Tetragonal Al2SSe2 from first principles

This crystal was modelled from Ga2SSe2 (I41md) by replacing Ga by Al.

HSE06: hybrid DFT (VASP), gave the structure
r2SCAN: meta-GGA DFT (VASP), relaxed for itself
PET-OMat-S: machine-learned potential, relaxed for itself

Computing times, on virtual CPUs of a shared AMD EPYC server
Method | k-points | One run
HSE06 (VASP) | 2×2×2 | 4.8 min on 1 CPU
r2SCAN (VASP) | 5×5×5 | 4.5 min on 1 CPU
RS-DDH (VASP) | 3×3×3 | 3.6 min on 4 CPUs
HSE06+BSE (VASP) | 5×5×5 | 39 min on 16 CPUs
PET-OMat-S | n/a | under 1 s on 1 CPU
One run is the wall time to compute the 10-atom cell from scratch, at fixed geometry with those k-points, plus any analysis of its bands, orbitals and charges, which differs between methods. One run of RS-DDH (VASP) leaves out the run for its permittivity. Semilocal runs correct the energies, forces and stresses of HSE06 (VASP) for a coarse k-mesh, and a single run's time leaves them out. The time of a method with +BSE in its name includes its semilocal bands and screening, but not the run whose gap it borrows.

The formation energy's elemental references include the S8 molecule. Optical values are for the mean permittivity over polarisations, from direct transitions, broadened by 0.1 eV or more, and lack excitons, local fields and phonons. They have a k-mesh of their own (8×8×8), which can leave them a few per cent off. For HSE06 they come from its own bands, often on a coarser mesh. The onset of absorption is not the band gap. In tests on known crystals, it was typically 23% too low in PBEsol and 8% too low in r2SCAN, but 9% too high with the hybrid HSE06. In tests on transparent crystals, the index at 589 nm was typically 11% too high in PBEsol and 6% too high in r2SCAN, and 3 or 4% off with the hybrid HSE06. The HSE06 k-mesh is coarse, which can put its gap about 0.1 eV off.

The crystal is tetragonal (I41md). Its primitive cell in fractional coordinates:
a, b, c = 7.486, 7.486, 7.486 Å; α, β, γ = 124.47°, 124.47°, 82.42°
S 0.6431 0.6431 0
S 0.3931 0.8931 0.5
Al 0.2332 0.9989 0.2343
Al 0.7489 0.0146 0.2657
Al 0.7646 0.9989 0.7657
Al 0.7489 0.4832 0.7343
Se 0.4588 0.2129 0.2459
Se 0.9629 0.2169 0.2541
Se 0.9669 0.2129 0.7541
Se 0.9629 0.7088 0.7459

Band gap (eV): HSE06 gives 3.61, r2SCAN gives 3.14
Formation energy (eV/atom): HSE06 gives −1.036, r2SCAN gives −1.054, PET-OMat-S gives −0.900
Volume per atom (Å³): HSE06 gives 27.40, r2SCAN gives 27.30, PET-OMat-S gives 28.13
Onset of strong absorption (10 per μm), in eV: HSE06 gives 4.98, r2SCAN gives 4.53
Reflectance at 589 nm (%): HSE06 gives 13.8, r2SCAN gives 15.3
Refractive index at 589 nm: HSE06 gives 2.18, r2SCAN gives 2.28

In HSE06 the gap is direct; the valence edge is mainly Se p. MN12-L in the program VASP has no result, as it failed a test of convergence. Excitons were added by the Bethe-Salpeter equation (HSE06+BSE, in VASP), on r2SCAN bands moved rigidly to the gap of HSE06. The equation's k-mesh and limited bands can put its refractive index 5% off, or 10% near the absorption edge. HSE06's gap is often 1 to 3 eV too narrow in a wide-gap crystal, and about 1 eV in a thin film, which puts the excitons too low by as much, and an index up to 15% too high. In HSE06+BSE, the mean refractive index at 589 nm is 2.36.

At 0 K, PET-OMat-S finds no imaginary vibration in a supercell of 80 atoms.